Computed properties of ThBiSe (P4/nmm)

This crystal was built from ThSbTe (P4/nmm) by replacing Te by Se, then replacing Sb by Bi.

Method
Structure relaxed by PBEsol in a DFT program. Relaxed separately: the machine-learned potential SevenNet-l3i5 and r2SCAN.

Computing times, on virtual CPUs of a shared Intel Xeon (Granite Rapids) server
Method | k-points | One run
PBEsol | 9×9×4 | 48 s on 1 CPU
r2SCAN | 9×9×4 | 80 s on 1 CPU
SevenNet-l3i5 | n/a | under 1 s on 1 CPU
One run is the wall time to compute the 6-atom cell from scratch, at fixed geometry with those k-points, plus any analysis of its bands, orbitals and charges, which differs between methods.

PBEsol: This metal's shear constants change too much with the k-mesh or smearing to give. The density of states is a broadened average over interpolated bands, and can be 20% or more from the value at the Fermi level itself.

Structure
The crystal is tetragonal (P4/nmm). Its primitive cell in extended XYZ format, in Å:
6
Lattice="4.3234 0 0 0 4.3234 0 0 0 8.7157" pbc="T T T"
Bi 0 0 0
Bi 2.162 2.162 0
Se 0 2.162 3.159
Se 2.162 0 5.557
Th 0 2.162 6.118
Th 2.162 0 2.598

Properties
Property | Method and value
Formation energy (eV/atom) | PBEsol gives −1.135, SevenNet-l3i5 gives −1.074, r2SCAN gives −1.282
Volume per atom (Å³) | PBEsol gives 27.15, SevenNet-l3i5 gives 28.67, r2SCAN gives 28.36
Bulk modulus (GPa) | PBEsol gives 81, SevenNet-l3i5 gives 73, r2SCAN gives 77
Density of states at E_F (states/eV per atom) | PBEsol gives 0.50, r2SCAN gives 0.42
Highest phonon at Γ (cm⁻¹) | PBEsol gives 158, SevenNet-l3i5 gives 141, r2SCAN gives 155

It has no band gap in PBEsol, and the states at the Fermi level are mainly Th f and Th d.

Stability
At 0 K, PBEsol finds no imaginary vibration at the zone centre.